Relaxed structures: CdHgSSe

One point defect at a time was put into CdHgSSe: S vacancy; S-on-Se antisite; Hg-on-Cd antisite. The perfect cell has 32 atoms. Its lattice was held, and the atoms relaxed.

A neutral S vacancy in CdHgSSe (Pmn21), 32-atom cell, relaxed in HSE06:
31
Lattice="0 7.3833 6.9621 0 -7.3833 6.9621 8.5386 0 6.9621" pbc="T T T"
Hg 2.135 -0.644 3.473
Cd 0.067 3.025 3.615
S 4.278 0.575 4.375
Hg 0.103 -6.85 6.781
Hg 4.769 0.825 6.813
Cd 2.135 4.361 6.92
Cd 2.135 -3.05 7.179
Se 4.294 -4.377 7.901
S 6.505 -0.594 7.889
Se 0.023 3.095 7.954
Se 4.246 3.095 7.954
Hg 2.135 -0.837 9.032
Hg 6.305 -0.497 10.513
Cd 4.202 -4.358 10.577
Cd 4.284 2.955 10.653
S 0.133 0.517 11.232
S 4.136 0.517 11.232
Se 2.135 -2.948 11.288
S 8.53 0.575 11.338
Se 6.392 -3.056 11.372
Se 6.416 4.327 11.372
Se 2.135 4.321 11.486
Hg 4.166 0.533 13.743
Hg 8.039 0.825 13.775
Cd 6.416 -2.998 14.02
Cd 6.392 4.386 14.02
S 2.135 -0.628 14.849
Se 8.513 -4.377 14.863
S 6.303 -0.594 14.851
Hg 6.503 -0.497 17.475
Cd 8.524 2.955 17.615

A neutral S vacancy in CdHgSSe (Pmn21), 32-atom cell, relaxed in PBEsol:
31
Lattice="0 7.3133 6.9074 0 -7.3133 6.9074 8.4561 0 6.9074" pbc="T T T"
Hg 2.114 -0.668 3.42
Cd 0.065 2.982 3.578
S 4.231 0.559 4.339
Hg 0.099 -6.776 6.697
Hg 4.701 0.8 6.777
Cd 2.114 4.323 6.846
Cd 2.114 -2.891 7.198
Se 4.235 -4.328 7.829
S 6.464 -0.596 7.82
Se 0.039 3.069 7.91
Se 4.189 3.069 7.91
Hg 2.114 -0.774 9.049
Hg 6.248 -0.482 10.422
Cd 4.163 -4.331 10.485
Cd 0.001 2.919 10.588
Cd 4.227 2.919 10.588
S 0.189 0.476 11.092
S 4.039 0.476 11.092
Se 2.114 -2.896 11.174
S 8.453 0.559 11.246
Se 6.33 -3.037 11.281
Se 6.354 4.276 11.281
Se 2.114 4.278 11.452
Hg 4.129 0.538 13.604
Hg 7.984 0.8 13.684
Cd 6.347 -2.988 13.913
Cd 6.337 4.326 13.913
Se 8.45 -4.328 14.736
S 2.114 -0.622 14.711
S 6.22 -0.596 14.727
Hg 6.436 -0.482 17.33

A neutral S vacancy in CdHgSSe (Pmn21), 32-atom cell, relaxed in r2SCAN:
31
Lattice="0 7.3711 6.9661 0 -7.3711 6.9661 8.5394 0 6.9661" pbc="T T T"
Hg 2.135 -0.665 3.444
Cd 0.076 3.022 3.637
S 0.008 0.572 4.396
S 4.261 0.572 4.396
Hg 0.096 -6.835 6.752
Hg 4.76 0.801 6.85
Cd 2.135 4.36 6.892
Cd 2.135 -3.049 7.199
Se 4.296 -4.374 7.921
S 6.524 -0.604 7.906
Se 0.041 3.094 7.966
Se 4.229 3.094 7.966
Hg 2.135 -0.771 8.938
Hg 6.315 -0.468 10.545
Cd 4.193 -4.349 10.603
Cd 4.284 2.949 10.664
S 0.169 0.5 11.205
S 4.1 0.5 11.205
Se 2.135 -2.898 11.266
Se 6.393 -3.057 11.387
Se 6.417 4.314 11.387
Se 2.135 4.304 11.511
Hg 4.173 0.536 13.718
Hg 8.049 0.801 13.816
Cd 6.411 -3.007 14.036
Cd 6.398 4.364 14.036
S 2.135 -0.627 14.841
Se 8.513 -4.374 14.887
S 6.285 -0.604 14.872
Hg 6.494 -0.468 17.511
Cd 8.525 2.949 17.63

A neutral S-on-Se antisite in CdHgSSe (Pmn21), 32-atom cell, relaxed in HSE06:
32
Lattice="0 7.3833 6.9621 0 -7.3833 6.9621 8.5386 0 6.9621" pbc="T T T"
Hg 2.14 -0.578 3.417
Cd 0 3.004 3.447
S 0 0.594 4.292
S 4.269 0.58 4.326
Hg 0 -6.752 6.93
Hg 0 0.579 6.867
Hg 4.246 0.551 6.908
Cd 2.137 4.391 6.999
Cd 2.071 -3.052 7.061
S 0 -4.328 7.844
Se 4.264 -4.324 7.843
S 2.112 -0.603 7.803
S 6.409 -0.566 7.8
Se 0 3.067 7.834
Se 4.274 3.06 7.843
Hg 2.128 -0.551 10.385
Hg 6.399 -0.578 10.379
Cd 4.279 -4.376 10.505
Cd 0 3.01 10.487
Cd 4.26 3.007 10.505
Se 2.123 -3.063 11.301
S 0 0.599 11.308
S 4.27 0.58 11.288
Se 6.416 4.32 11.301
Se 6.412 -3.062 11.355
Se 2.126 4.321 11.355
Hg 4.293 0.551 13.87
Cd 6.467 -3.052 14.023
Cd 6.401 4.391 13.961
S 2.129 -0.566 14.762
S 6.427 -0.603 14.766
Hg 6.411 -0.551 17.347

A neutral S-on-Se antisite in CdHgSSe (Pmn21), 32-atom cell, relaxed in PBEsol:
32
Lattice="0 7.3133 6.9074 0 -7.3133 6.9074 8.4561 0 6.9074" pbc="T T T"
Hg 2.12 -0.566 3.384
Cd 0 2.976 3.42
S 0 0.59 4.253
S 4.228 0.577 4.29
Hg 4.203 0.536 6.849
Hg 0 0.565 6.805
Hg 0 -6.69 6.874
Cd 2.116 4.35 6.944
Cd 2.05 -3.027 7.011
S 2.09 -0.601 7.74
S 6.347 -0.562 7.735
S 0 -4.288 7.788
Se 4.225 -4.284 7.787
Se 0 3.036 7.776
Se 4.231 3.03 7.787
Hg 6.336 -0.566 10.291
Hg 2.106 -0.536 10.298
Cd 4.239 -4.334 10.425
Cd 0 2.984 10.405
Cd 4.217 2.98 10.425
Se 2.102 -3.033 11.216
S 0 0.597 11.219
S 4.228 0.577 11.197
Se 6.354 4.28 11.216
Se 6.351 -3.032 11.274
Se 2.105 4.281 11.274
Hg 4.253 0.536 13.756
Cd 6.406 -3.027 13.919
Cd 6.34 4.35 13.852
S 2.109 -0.562 14.642
S 6.366 -0.601 14.647
Hg 6.35 -0.536 17.205

A neutral S-on-Se antisite in CdHgSSe (Pmn21), 32-atom cell, relaxed in r2SCAN:
32
Lattice="0 7.3711 6.9661 0 -7.3711 6.9661 8.5394 0 6.9661" pbc="T T T"
Hg 2.143 -0.578 3.412
Cd 0 3.003 3.45
S 0 0.595 4.285
S 4.269 0.582 4.326
Hg 0 -6.741 6.933
Hg 4.241 0.545 6.908
Hg 0 0.579 6.857
Cd 2.138 4.381 7.002
Cd 2.072 -3.051 7.07
S 2.108 -0.606 7.806
S 6.409 -0.567 7.799
Se 0 3.066 7.844
S 0 -4.316 7.855
Se 4.266 -4.313 7.854
Se 4.274 3.058 7.854
Hg 6.396 -0.578 10.378
Hg 2.127 -0.544 10.387
Cd 4.28 -4.365 10.513
Cd 0 3.01 10.494
Cd 4.26 3.006 10.513
Se 2.122 -3.062 11.312
S 0 0.602 11.315
S 4.271 0.582 11.292
Se 6.417 4.309 11.312
Se 6.413 -3.062 11.371
Se 2.126 4.309 11.371
Hg 4.299 0.545 13.875
Cd 6.468 -3.051 14.036
Cd 6.401 4.381 13.968
S 2.13 -0.567 14.766
S 6.431 -0.606 14.772
Hg 6.412 -0.544 17.353

A neutral Hg-on-Cd antisite in CdHgSSe (Pmn21), 32-atom cell, relaxed in HSE06:
32
Lattice="0 7.3833 6.9621 0 -7.3833 6.9621 8.5386 0 6.9621" pbc="T T T"
Hg 2.137 -0.565 3.409
Hg 0 3.009 3.551
S 0 0.57 4.32
S 4.267 0.58 4.319
Hg 0 -6.818 6.89
Hg 0 0.563 6.893
Hg 4.272 0.562 6.892
Cd 2.137 -3.005 7.021
Cd 2.133 4.377 7.028
Se 0 -4.327 7.839
Se 4.269 -4.329 7.847
S 2.136 -0.581 7.798
S 6.405 -0.581 7.8
Se 0 3.054 7.849
Se 4.27 3.054 7.847
Hg 2.135 -0.557 10.369
Hg 6.402 -0.565 10.371
Cd 4.269 -4.381 10.501
Cd 0 3.005 10.504
Cd 4.27 3.002 10.501
Se 6.403 -3.058 11.328
Se 2.145 -3.046 11.333
S 0 0.58 11.279
S 4.271 0.58 11.281
Se 2.136 4.325 11.328
Se 6.394 4.337 11.333
Hg 4.267 0.562 13.854
Cd 6.402 -3.005 13.983
Cd 6.405 4.377 13.99
S 2.133 -0.581 14.762
S 6.403 -0.581 14.76
Hg 6.403 -0.557 17.331

A neutral Hg-on-Cd antisite in CdHgSSe (Pmn21), 32-atom cell, relaxed in PBEsol:
32
Lattice="0 7.3133 6.9074 0 -7.3133 6.9074 8.4561 0 6.9074" pbc="T T T"
Hg 2.116 -0.553 3.375
Hg 0 2.981 3.531
S 0 0.561 4.285
S 4.224 0.578 4.283
Hg 0 -6.761 6.827
Hg 0 0.544 6.833
Hg 4.23 0.548 6.831
Cd 2.116 -2.977 6.968
Cd 2.114 4.335 6.978
S 2.117 -0.578 7.735
S 6.344 -0.576 7.735
Se 0 -4.287 7.781
Se 4.227 -4.29 7.792
Se 0 3.021 7.79
Se 4.229 3.023 7.792
Hg 6.34 -0.553 10.283
Hg 2.117 -0.541 10.281
Cd 4.228 -4.338 10.422
Cd 0 2.976 10.422
Cd 4.229 2.975 10.422
Se 6.342 -3.028 11.244
S 0 0.576 11.185
S 4.232 0.578 11.19
Se 2.114 4.285 11.244
Se 2.129 -3.011 11.253
Se 6.327 4.302 11.253
Hg 4.226 0.548 13.738
Cd 6.34 -2.977 13.875
Cd 6.343 4.335 13.886
S 2.112 -0.576 14.643
S 6.34 -0.578 14.642
Hg 6.339 -0.541 17.189

A neutral Hg-on-Cd antisite in CdHgSSe (Pmn21), 32-atom cell, relaxed in r2SCAN:
32
Lattice="0 7.3711 6.9661 0 -7.3711 6.9661 8.5394 0 6.9661" pbc="T T T"
Hg 2.139 -0.563 3.404
Hg 0 3.006 3.563
S 0 0.563 4.32
S 4.267 0.583 4.318
Hg 0 -6.808 6.888
Hg 0 0.556 6.891
Hg 4.273 0.558 6.889
Cd 2.137 -3.004 7.027
Cd 2.133 4.365 7.036
Se 0 -4.315 7.848
S 2.137 -0.583 7.799
S 6.406 -0.582 7.8
Se 4.269 -4.319 7.859
Se 0 3.05 7.858
Se 4.27 3.052 7.859
Hg 2.135 -0.551 10.367
Hg 6.401 -0.563 10.37
Cd 4.269 -4.37 10.509
Cd 0 3.004 10.511
Cd 4.271 3.001 10.509
Se 6.403 -3.057 11.34
Se 2.15 -3.039 11.349
S 0 0.582 11.281
S 4.272 0.583 11.284
Se 2.136 4.314 11.34
Se 6.389 4.332 11.349
Hg 4.267 0.558 13.856
Cd 6.402 -3.004 13.993
Cd 6.406 4.365 14.002
S 2.133 -0.582 14.767
S 6.402 -0.583 14.765
Hg 6.404 -0.551 17.334
